Relaxed structures: Ti2Ni

The outermost plane of Ti on both faces of a (101) film of Ti2Ni was replaced by Sc, Zr or Nb. The film has 15 atoms in its cell. They relaxed, at the in-plane lattice that an earlier step gave it.

A (101) film of Ti2Ni, about 14 Å thick ({310} on the underlying cubic axes), relaxed in PBEsol:
15
Lattice="2.9732 0 0 -1.4866 5.0162 0 0 0 26.305" pbc="T T F"
Ti 0 4.104 6.608
Ni 0 0.797 7.579
Ti 1.487 2.783 8.384
Ti 0 4.917 9.359
Ni 0 1.809 10.304
Ti 1.487 3.64 11.289
Ti 1.487 0.767 12.182
Ni 0 2.643 13.152
Ti 1.487 4.52 14.123
Ti 1.487 1.647 15.015
Ni 0 3.478 16.001
Ti 0 0.369 16.946
Ti 1.487 2.504 17.921
Ni 0 4.49 18.726
Ti 0 1.183 19.697

A (101) film of Ti2Ni, about 14 Å thick ({310} on the underlying cubic axes), relaxed in r2SCAN:
15
Lattice="2.9732 0 0 -1.4866 5.0162 0 0 0 26.305" pbc="T T F"
Ti 0 4.168 6.519
Ni 0 0.822 7.518
Ti 1.487 2.8 8.297
Ti 0 4.929 9.314
Ni 0 1.812 10.242
Ti 1.487 3.635 11.259
Ti 1.487 0.768 12.171
Ni 0 2.643 13.152
Ti 1.487 4.518 14.134
Ti 1.487 1.652 15.046
Ni 0 3.475 16.063
Ti 0 0.358 16.991
Ti 1.487 2.487 18.008
Ni 0 4.465 18.787
Ti 0 1.119 19.786

A (101) film of Ti2Ni, about 14 Å thick ({310} on the underlying cubic axes), with Sc for the outermost Ti, relaxed in PBEsol:
15
Lattice="2.9732 0 0 -1.4866 5.0162 0 0 0 26.089" pbc="T T F"
Sc 0 4.061 6.321
Ni 0 0.849 7.464
Ti 1.487 2.735 8.351
Ti 0 4.892 9.207
Ni 0 1.789 10.223
Ti 1.487 3.649 11.178
Ti 1.487 0.766 12.076
Ni 0 2.643 13.045
Ti 1.487 4.521 14.013
Ti 1.487 1.637 14.911
Ni 0 3.498 15.866
Ti 0 0.395 16.882
Ti 1.487 2.552 17.739
Ni 0 4.438 18.625
Sc 0 1.226 19.768

A (101) film of Ti2Ni, about 14 Å thick ({310} on the underlying cubic axes), with Sc for the outermost Ti, relaxed in r2SCAN:
15
Lattice="2.9732 0 0 -1.4866 5.0162 0 0 0 26.089" pbc="T T F"
Sc 0 4.063 6.231
Ni 0 0.852 7.382
Ti 1.487 2.73 8.293
Ti 0 4.893 9.152
Ni 0 1.783 10.184
Ti 1.487 3.648 11.149
Ti 1.487 0.767 12.067
Ni 0 2.643 13.045
Ti 1.487 4.52 14.022
Ti 1.487 1.638 14.94
Ni 0 3.504 15.905
Ti 0 0.394 16.937
Ti 1.487 2.557 17.796
Ni 0 4.435 18.707
Sc 0 1.224 19.858

A (101) film of Ti2Ni, about 14 Å thick ({310} on the underlying cubic axes), with Zr for the outermost Ti, relaxed in PBEsol:
15
Lattice="2.9732 0 0 -1.4866 5.0162 0 0 0 26.089" pbc="T T F"
Zr 0 3.927 6.334
Ni 0 0.848 7.432
Ti 1.487 2.752 8.34
Ti 0 4.925 9.209
Ni 0 1.797 10.24
Ti 1.487 3.657 11.173
Ti 1.487 0.769 12.076
Ni 0 2.643 13.045
Ti 1.487 4.518 14.013
Ti 1.487 1.63 14.916
Ni 0 3.49 15.849
Ti 0 0.361 16.88
Ti 1.487 2.535 17.749
Ni 0 4.439 18.657
Zr 0 1.36 19.756

A (101) film of Ti2Ni, about 14 Å thick ({310} on the underlying cubic axes), with Zr for the outermost Ti, relaxed in r2SCAN:
15
Lattice="2.9732 0 0 -1.4866 5.0162 0 0 0 26.089" pbc="T T F"
Zr 0 3.948 6.236
Ni 0 0.857 7.365
Ti 1.487 2.756 8.266
Ti 0 4.928 9.16
Ni 0 1.797 10.19
Ti 1.487 3.651 11.144
Ti 1.487 0.769 12.064
Ni 0 2.643 13.045
Ti 1.487 4.517 14.025
Ti 1.487 1.636 14.945
Ni 0 3.489 15.899
Ti 0 0.358 16.929
Ti 1.487 2.531 17.823
Ni 0 4.43 18.724
Zr 0 1.339 19.853

A (101) film of Ti2Ni, about 14 Å thick ({310} on the underlying cubic axes), with Nb for the outermost Ti, relaxed in PBEsol:
15
Lattice="2.9732 0 0 -1.4866 5.0162 0 0 0 26.089" pbc="T T F"
Nb 0 3.873 6.49
Ni 0 0.805 7.364
Ti 1.487 2.731 8.34
Ti 0 4.925 9.214
Ni 0 1.784 10.25
Ti 1.487 3.657 11.171
Ti 1.487 0.768 12.075
Ni 0 2.643 13.045
Ti 1.487 4.519 14.014
Ti 1.487 1.63 14.918
Ni 0 3.503 15.839
Ti 0 0.362 16.875
Ti 1.487 2.555 17.749
Ni 0 4.481 18.725
Nb 0 1.413 19.599

A (101) film of Ti2Ni, about 14 Å thick ({310} on the underlying cubic axes), with Nb for the outermost Ti, relaxed in r2SCAN:
15
Lattice="2.9732 0 0 -1.4866 5.0162 0 0 0 26.089" pbc="T T F"
Nb 0 3.883 6.392
Ni 0 0.796 7.308
Ti 1.487 2.737 8.264
Ti 0 4.928 9.171
Ni 0 1.783 10.203
Ti 1.487 3.65 11.142
Ti 1.487 0.769 12.064
Ni 0 2.643 13.045
Ti 1.487 4.518 14.025
Ti 1.487 1.637 14.947
Ni 0 3.504 15.886
Ti 0 0.359 16.918
Ti 1.487 2.549 17.825
Ni 0 4.49 18.781
Nb 0 1.404 19.697
